Relaxed structures from a DFT study of In on Si's site in Si (Fd-3m)

They can include metastable forms, forms that only their symmetry keeps from distorting, and reference structures, such as a clean host or a free molecule. Many lattices were held, and may come from another functional.

A supercell with the defect (1 In and 63 Si atoms, charge -1), relaxed in r2SCAN:
64
Lattice="0 0 10.8796 0 -10.8796 0 10.8796 0 0" pbc="T T T"
In 0.682 -10.2 0.678
Si 6.121 -10.2 0.679
Si 3.423 -7.458 0.664
Si 8.818 -7.458 0.695
Si 0.681 -4.761 0.679
Si 6.121 -4.761 0.679
Si 3.423 -2.063 0.695
Si 8.818 -2.063 0.664
Si 4.752 -8.841 2.038
Si 2.036 -6.126 2.039
Si 7.464 -6.104 2.036
Si 4.774 -3.414 2.036
Si 10.201 -3.392 2.039
Si 7.486 -0.677 2.039
Si 10.113 -8.754 2.126
Si 2.125 -0.765 2.126
Si 3.423 -10.216 3.421
Si 8.818 -10.184 3.421
Si 0.665 -7.459 3.421
Si 6.119 -7.483 3.396
Si 3.398 -4.762 3.396
Si 8.843 -4.759 3.396
Si 0.697 -2.063 3.421
Si 6.122 -2.038 3.396
Si 2.037 -8.841 4.754
Si 7.464 -8.843 4.776
Si 4.756 -6.121 4.758
Si 10.204 -6.104 4.776
Si 2.034 -3.414 4.775
Si 7.481 -3.397 4.758
Si 4.774 -0.674 4.776
Si 10.201 -0.677 4.754
Si 0.681 -10.201 6.119
Si 6.121 -10.201 6.119
Si 3.398 -7.483 6.118
Si 8.843 -7.483 6.12
Si 0.681 -4.761 6.119
Si 6.121 -4.761 6.119
Si 3.398 -2.038 6.12
Si 8.843 -2.038 6.118
Si 4.774 -8.844 7.465
Si 10.201 -8.841 7.487
Si 2.034 -6.104 7.466
Si 7.481 -6.121 7.483
Si 4.757 -3.397 7.483
Si 10.204 -3.414 7.465
Si 2.037 -0.677 7.488
Si 7.464 -0.674 7.466
Si 3.423 -10.184 8.816
Si 8.818 -10.216 8.817
Si 0.697 -7.458 8.817
Si 6.122 -7.483 8.842
Si 3.398 -4.759 8.842
Si 8.843 -4.762 8.842
Si 0.665 -2.063 8.817
Si 6.119 -2.038 8.842
Si 2.125 -8.752 10.114
Si 10.113 -0.765 10.114
Si 7.486 -8.841 10.203
Si 4.774 -6.104 10.205
Si 10.201 -6.126 10.203
Si 2.037 -3.392 10.203
Si 7.464 -3.414 10.205
Si 4.752 -0.677 10.203

A supercell with the defect (1 In and 215 Si atoms, charge -1), relaxed in r2SCAN:
216
Lattice="0 0 16.3194 0 -16.3194 0 16.3194 0 0" pbc="T T T"
In 0.681 -15.64 0.679
Si 6.118 -15.639 0.68
Si 11.562 -15.64 0.679
Si 3.429 -12.891 0.662
Si 8.84 -12.92 0.68
Si 14.253 -12.893 0.696
Si 0.681 -10.202 0.679
Si 6.138 -10.182 0.679
Si 11.543 -10.183 0.681
Si 3.4 -7.48 0.68
Si 8.84 -7.48 0.68
Si 14.28 -7.48 0.68
Si 0.68 -4.758 0.68
Si 6.137 -4.777 0.681
Si 11.542 -4.778 0.679
Si 3.427 -2.067 0.698
Si 14.251 -2.069 0.662
Si 8.84 -2.04 0.68
Si 4.751 -14.282 2.037
Si 10.201 -14.279 2.04
Si 2.038 -11.568 2.037
Si 7.48 -11.559 2.041
Si 12.895 -11.535 2.035
Si 4.76 -8.839 2.041
Si 10.192 -8.832 2.041
Si 15.639 -8.841 2.04
Si 2.04 -6.118 2.041
Si 7.488 -6.128 2.042
Si 12.919 -6.12 2.041
Si 4.784 -3.424 2.036
Si 10.199 -3.4 2.041
Si 15.642 -3.391 2.038
Si 7.478 -0.68 2.041
Si 12.927 -0.678 2.037
Si 15.548 -14.188 2.132
Si 2.13 -0.771 2.133
Si 3.429 -15.658 3.428
Si 8.84 -15.64 3.4
Si 14.253 -15.624 3.427
Si 0.664 -12.893 3.427
Si 6.116 -12.924 3.395
Si 11.56 -12.919 3.401
Si 3.396 -10.204 3.395
Si 8.84 -10.2 3.401
Si 14.278 -10.2 3.401
Si 0.68 -7.48 3.4
Si 6.12 -7.481 3.401
Si 11.56 -7.48 3.401
Si 3.402 -4.761 3.402
Si 8.841 -4.76 3.401
Si 14.284 -4.757 3.396
Si 0.698 -2.069 3.428
Si 6.121 -2.042 3.402
Si 11.564 -2.036 3.396
Si 2.038 -14.283 4.752
Si 7.48 -14.279 4.761
Si 12.895 -14.285 4.784
Si 4.758 -11.562 4.758
Si 10.199 -11.559 4.76
Si 15.645 -11.535 4.784
Si 2.04 -8.84 4.761
Si 7.479 -8.841 4.761
Si 12.919 -8.839 4.76
Si 4.76 -6.121 4.761
Si 10.201 -6.119 4.761
Si 15.639 -6.12 4.761
Si 2.035 -3.425 4.786
Si 7.481 -3.4 4.761
Si 12.922 -3.398 4.758
Si 4.785 -0.675 4.786
Si 10.199 -0.68 4.761
Si 15.643 -0.678 4.752
Si 0.681 -15.64 6.117
Si 6.138 -15.64 6.137
Si 11.543 -15.639 6.136
Si 3.396 -12.924 6.116
Si 8.84 -12.919 6.119
Si 14.278 -12.918 6.12
Si 0.679 -10.183 6.136
Si 6.119 -10.202 6.118
Si 11.56 -10.2 6.119
Si 3.402 -7.481 6.12
Si 8.84 -7.48 6.119
Si 14.279 -7.48 6.119
Si 0.681 -4.778 6.137
Si 6.12 -4.76 6.12
Si 11.561 -4.759 6.118
Si 3.402 -2.042 6.121
Si 8.841 -2.042 6.12
Si 14.284 -2.036 6.116
Si 4.76 -14.279 7.48
Si 10.192 -14.278 7.488
Si 15.639 -14.279 7.479
Si 2.04 -11.558 7.48
Si 7.479 -11.559 7.479
Si 12.919 -11.559 7.48
Si 4.761 -8.84 7.479
Si 10.2 -8.84 7.48
Si 15.638 -8.832 7.488
Si 2.042 -6.128 7.489
Si 7.48 -6.12 7.48
Si 12.919 -6.119 7.479
Si 4.76 -3.4 7.482
Si 10.2 -3.401 7.479
Si 15.638 -3.4 7.48
Si 2.04 -0.68 7.479
Si 7.488 -0.682 7.489
Si 12.918 -0.68 7.48
Si 3.4 -15.639 8.84
Si 8.84 -15.639 8.839
Si 14.28 -15.64 8.839
Si 0.68 -12.92 8.839
Si 6.12 -12.918 8.839
Si 11.56 -12.919 8.84
Si 3.402 -10.2 8.838
Si 8.84 -10.2 8.839
Si 14.279 -10.2 8.84
Si 0.68 -7.48 8.839
Si 6.12 -7.48 8.84
Si 11.56 -7.48 8.839
Si 3.401 -4.76 8.841
Si 8.84 -4.76 8.84
Si 14.278 -4.761 8.839
Si 0.68 -2.04 8.84
Si 6.12 -2.041 8.841
Si 11.56 -2.042 8.838
Si 2.04 -14.279 10.201
Si 7.488 -14.278 10.192
Si 12.919 -14.279 10.199
Si 4.76 -11.558 10.199
Si 10.201 -11.559 10.2
Si 15.639 -11.559 10.199
Si 2.042 -8.831 10.191
Si 7.48 -8.839 10.2
Si 12.919 -8.841 10.201
Si 4.76 -6.118 10.201
Si 10.199 -6.12 10.2
Si 15.638 -6.128 10.192
Si 2.04 -3.4 10.201
Si 7.478 -3.4 10.201
Si 12.918 -3.4 10.199
Si 4.76 -0.68 10.201
Si 10.191 -0.682 10.191
Si 15.639 -0.68 10.201
Si 6.137 -15.638 11.542
Si 11.542 -15.64 11.541
Si 0.681 -10.182 11.541
Si 0.678 -4.777 11.543
Si 0.68 -15.639 11.561
Si 3.402 -12.917 11.558
Si 8.841 -12.918 11.559
Si 14.284 -12.924 11.563
Si 6.12 -10.2 11.559
Si 11.561 -10.202 11.561
Si 3.401 -7.478 11.56
Si 8.84 -7.48 11.56
Si 14.278 -7.481 11.559
Si 6.118 -4.758 11.562
Si 11.56 -4.76 11.559
Si 3.395 -2.035 11.564
Si 8.838 -2.041 11.56
Si 14.277 -2.042 11.558
Si 4.784 -14.284 12.895
Si 10.199 -14.278 12.919
Si 15.642 -14.282 12.928
Si 7.48 -11.558 12.919
Si 12.922 -11.562 12.922
Si 2.035 -11.533 12.894
Si 4.76 -8.838 12.919
Si 10.2 -8.84 12.919
Si 15.638 -8.839 12.919
Si 2.04 -6.119 12.919
Si 7.478 -6.118 12.919
Si 12.918 -6.121 12.919
Si 4.756 -3.396 12.923
Si 10.198 -3.4 12.919
Si 15.644 -3.424 12.895
Si 2.036 -0.676 12.929
Si 7.479 -0.68 12.919
Si 12.893 -0.675 12.894
Si 14.251 -15.658 14.25
Si 3.427 -15.622 14.253
Si 8.84 -15.639 14.279
Si 0.698 -12.891 14.25
Si 6.121 -12.917 14.277
Si 11.564 -12.924 14.283
Si 3.402 -10.198 14.277
Si 8.841 -10.2 14.278
Si 14.284 -10.204 14.283
Si 0.68 -7.48 14.279
Si 6.12 -7.478 14.278
Si 11.56 -7.481 14.278
Si 3.395 -4.755 14.284
Si 8.838 -4.76 14.278
Si 14.277 -4.761 14.277
Si 0.662 -2.067 14.253
Si 6.115 -2.035 14.284
Si 11.558 -2.042 14.277
Si 2.131 -14.187 15.549
Si 15.547 -0.77 15.549
Si 7.478 -14.279 15.639
Si 12.927 -14.283 15.642
Si 10.199 -11.558 15.639
Si 15.643 -11.567 15.642
Si 4.785 -11.533 15.644
Si 2.04 -8.84 15.639
Si 7.488 -8.831 15.638
Si 12.918 -8.84 15.639
Si 4.76 -6.119 15.64
Si 10.191 -6.128 15.638
Si 15.639 -6.118 15.639
Si 2.036 -3.391 15.644
Si 7.479 -3.4 15.64
Si 12.893 -3.425 15.644
Si 4.751 -0.676 15.644
Si 10.2 -0.68 15.639

A supercell with the defect (1 In and 63 Si atoms, charge -1), relaxed in HSE06 with r2SCAN's correction to the forces for the k-mesh:
64
Lattice="0 0 10.8634 0 -10.8634 0 10.8634 0 0" pbc="T T T"
In 0.681 -10.185 0.677
Si 6.112 -10.186 0.678
Si 3.419 -7.447 0.663
Si 8.804 -7.446 0.694
Si 0.68 -4.754 0.678
Si 6.112 -4.754 0.677
Si 3.419 -2.061 0.694
Si 8.805 -2.061 0.662
Si 4.745 -8.828 2.036
Si 2.033 -6.117 2.036
Si 7.452 -6.094 2.034
Si 4.767 -3.409 2.033
Si 10.186 -3.387 2.036
Si 7.474 -0.675 2.036
Si 10.097 -8.739 2.124
Si 2.122 -0.764 2.124
Si 3.419 -10.201 3.417
Si 8.804 -10.169 3.417
Si 6.11 -7.472 3.391
Si 0.664 -7.447 3.417
Si 3.393 -4.755 3.391
Si 8.83 -4.752 3.391
Si 0.696 -2.06 3.417
Si 6.113 -2.035 3.391
Si 2.033 -8.828 4.747
Si 10.186 -0.675 4.747
Si 7.452 -8.83 4.769
Si 4.749 -6.112 4.751
Si 10.188 -6.094 4.769
Si 2.031 -3.409 4.769
Si 7.47 -3.391 4.751
Si 4.767 -0.673 4.769
Si 0.68 -10.186 6.11
Si 6.112 -10.186 6.109
Si 3.393 -7.472 6.108
Si 8.83 -7.472 6.111
Si 0.681 -4.754 6.11
Si 6.112 -4.754 6.11
Si 3.393 -2.035 6.111
Si 8.83 -2.035 6.108
Si 4.767 -8.83 7.454
Si 10.186 -8.828 7.477
Si 2.031 -6.094 7.455
Si 7.47 -6.112 7.472
Si 4.749 -3.392 7.472
Si 10.188 -3.409 7.454
Si 2.033 -0.676 7.476
Si 7.452 -0.673 7.455
Si 3.419 -10.17 8.802
Si 8.805 -10.201 8.803
Si 6.113 -7.473 8.828
Si 0.696 -7.447 8.803
Si 3.393 -4.753 8.828
Si 8.83 -4.755 8.828
Si 0.664 -2.061 8.802
Si 6.11 -2.035 8.828
Si 2.123 -8.738 10.098
Si 10.097 -0.765 10.099
Si 7.475 -8.828 10.188
Si 4.767 -6.095 10.19
Si 10.186 -6.117 10.188
Si 2.033 -3.387 10.188
Si 7.453 -3.409 10.19
Si 4.745 -0.676 10.188

A supercell with the defect (1 In and 63 Si atoms, charge -1), relaxed in PBEsol with r2SCAN's correction to the forces for the k-mesh:
64
Lattice="0 0 10.8716 0 -10.8716 0 10.8716 0 0" pbc="T T T"
In 0.682 -10.193 0.676
Si 6.116 -10.193 0.679
Si 3.42 -7.452 0.664
Si 8.812 -7.453 0.694
Si 0.68 -4.757 0.679
Si 6.117 -4.758 0.679
Si 3.421 -2.062 0.694
Si 8.811 -2.061 0.664
Si 4.748 -8.835 2.037
Si 2.035 -6.122 2.037
Si 7.459 -6.1 2.035
Si 4.771 -3.412 2.035
Si 10.194 -3.389 2.037
Si 7.481 -0.676 2.037
Si 10.108 -8.749 2.122
Si 2.121 -0.762 2.123
Si 3.42 -10.209 3.419
Si 8.812 -10.177 3.419
Si 0.665 -7.453 3.419
Si 6.115 -7.478 3.393
Si 3.395 -4.758 3.393
Si 8.837 -4.756 3.394
Si 0.696 -2.061 3.419
Si 6.117 -2.036 3.393
Si 2.035 -8.835 4.75
Si 10.193 -0.676 4.75
Si 7.459 -8.836 4.772
Si 4.753 -6.117 4.755
Si 10.196 -6.1 4.772
Si 2.033 -3.411 4.772
Si 7.476 -3.394 4.755
Si 4.77 -0.674 4.772
Si 0.68 -10.193 6.115
Si 6.117 -10.192 6.113
Si 3.395 -7.478 6.114
Si 8.837 -7.478 6.116
Si 0.68 -4.758 6.113
Si 6.116 -4.757 6.115
Si 3.395 -2.036 6.116
Si 8.837 -2.036 6.113
Si 4.771 -8.837 7.46
Si 10.194 -8.835 7.483
Si 2.033 -6.099 7.46
Si 7.476 -6.117 7.478
Si 4.753 -3.394 7.478
Si 10.196 -3.412 7.46
Si 2.035 -0.676 7.483
Si 7.458 -0.674 7.46
Si 3.421 -10.178 8.81
Si 8.811 -10.208 8.81
Si 0.696 -7.452 8.81
Si 6.117 -7.478 8.835
Si 3.395 -4.756 8.836
Si 8.837 -4.758 8.835
Si 0.665 -2.062 8.81
Si 6.114 -2.036 8.836
Si 2.122 -8.748 10.108
Si 10.107 -0.763 10.109
Si 7.481 -8.835 10.196
Si 4.77 -6.099 10.198
Si 10.193 -6.122 10.196
Si 2.035 -3.389 10.196
Si 7.458 -3.411 10.198
Si 4.748 -0.676 10.196
